Computed properties of In2Ga3AlSb6 (P-4m2)

The starting structure is that of InGaSb2 (P-4m2), with 1/3 of the In replaced by Al in one ordered arrangement.

Our DFT code relaxed the cell in HSE06, with our DFT code's soft PAW datasets, plane waves to 420 eV, Gaussian smearing of 0.02 eV. A copy was also relaxed with the machine-learned potential PET-MAD-S 1.6 and PBEsol (our DFT code).

Computing times, on virtual CPUs of a shared AMD EPYC server
Method | k-points | One run
HSE06 (our DFT code) | 6×6×1 | 1.7 min on 2 CPUs
PBEsol (our DFT code) | 6×6×1 | 25 s on 1 CPU
r2SCAN (our DFT code) | 6×6×1 | 45 s on 1 CPU
r2SCAN+D3(BJ) (VASP) | 6×6×1 | not given
HISS (our DFT code) | 3×3×1 | 83 s on 1 CPU
G0W0@r2SCAN (VASP) | 3×3×1 | not given
PET-MAD-S 1.6 | n/a | under 1 s on 1 CPU
One run is the wall time to compute the 12-atom cell from scratch, at fixed geometry with those k-points, plus any analysis of its bands, orbitals and charges, which differs between methods. Semilocal runs correct the energies, forces and stresses of HISS (our DFT code) for a coarse k-mesh, and a single run's time leaves them out.

The hardness isn't simulated, but is estimated as 0.151 times the shear modulus, by Teter's empirical rule. In tests on known covalent crystals, that was typically within 20% of the measured hardness, and at times 50% off. It leaves out the hardening of real samples by alloying, dopants and other defects.

{"space_group": "P-4m2 (No. 115)", "abc_angstrom": [4.438, 4.438, 18.866], "angles": [90, 90, 90], "sites": [["Al", "1b", 0.5, 0.5, 0], ["Ga", "2e", 0, 0, 0.1602], ["Ga", "1d", 0, 0, 0.5], ["In", "2f", 0.5, 0.5, 0.33], ["Sb", "2g", 0, 0.5, 0.0801], ["Sb", "2g", 0.5, 0, 0.2394], ["Sb", "2g", 0, 0.5, 0.4207]]}

Al has 4 Sb at 2.69 Å; In has 4 Sb at 2.80 Å; Ga has 4 Sb at 2.68 Å.

Method | Formation energy (eV/atom) | Bulk modulus (GPa) | Vickers hardness estimate (GPa) | Shear modulus (GPa)
HSE06 | −0.230 | n/a | n/a | n/a
PET-MAD-S 1.6 | −0.226 | 46 | 3.7 | 25
PBEsol | −0.087 | 48 | 3.8 | 25

At 0 K, PBEsol finds no imaginary vibration at the zone centre.